Orthorhombic Ti2V2ZnAlC2 from first principles

Ti2V2ZnAlC2 was built from V4ZnAlC2 (P-6m2) by replacing 50% of the V by Ti in an ordered pattern.

Our DFT code relaxed the cell in r2SCAN, with our DFT code's soft PAW datasets, plane waves to 500 eV, Gaussian smearing of 0.1 eV. That geometry also served for the hybrid HSE06 (our DFT code). A copy was also relaxed with PBEsol (our DFT code).

Computing times, on virtual CPUs of a shared AMD EPYC server
Method | k-points | One run
r2SCAN (our DFT code) | 11×11×11 | 3 min on 4 CPUs
r2SCAN (VASP) | 11×11×11 | not given
PBEsol (our DFT code) | 11×11×11 | 3.4 min on 2 CPUs
r2SCAN (our DFT code, second run) | 11×11×11 | 3.6 min on 2 CPUs
HSE06 (our DFT code) | 10×10×10 | 3 min on 16 CPUs
One run is the wall time to compute the 16-atom cell from scratch, at fixed geometry with those k-points, plus any analysis of its bands, orbitals and charges, which differs between methods.

The formation energy's elemental references include diamond-cubic C. HSE06 tends to make a metal's bands too wide and its moments too large, so a GGA is often nearer to measurement. The density of states is a broadened average over interpolated bands, and can be 20% or more from the value at the Fermi level itself.

Property | Method and value
Formation energy (eV/atom) | r2SCAN gives −0.636, PBEsol gives −0.591
Volume per atom (Å³) | r2SCAN gives 12.71, PBEsol gives 12.49
Density of states within 0.4 eV of E_F (states/eV per atom) | r2SCAN gives 0.48, HSE06 gives 0.35, PBEsol gives 0.52

It has no band gap in r2SCAN, and the states at the Fermi level are mainly V d and Ti d. It has none in HSE06 either.

At 0 K, the machine-learned potential MACE-MPA-0 finds no imaginary vibration in a supercell of 64 atoms.

data_Ti2V2ZnAlC2
_symmetry_space_group_name_H-M 'Imm2'
_symmetry_Int_Tables_number 44
_cell_length_a 2.976
_cell_length_b 26.642
_cell_length_c 5.129
_cell_angle_alpha 90
_cell_angle_beta 90
_cell_angle_gamma 90
loop_
_atom_site_label
_atom_site_fract_x
_atom_site_fract_y
_atom_site_fract_z
C1 0 0.1258 0.3325
C2 0 0.374 0.3321
Al1 0.5 0 0.1548
Al2 0 0 0.6774
Ti1 0 0.4193 0.9988
V1 0 0.0848 0.0003
Ti2 0 0.33 0.6651
V2 0 0.1653 0.6645
Zn1 0 0.252 0.0072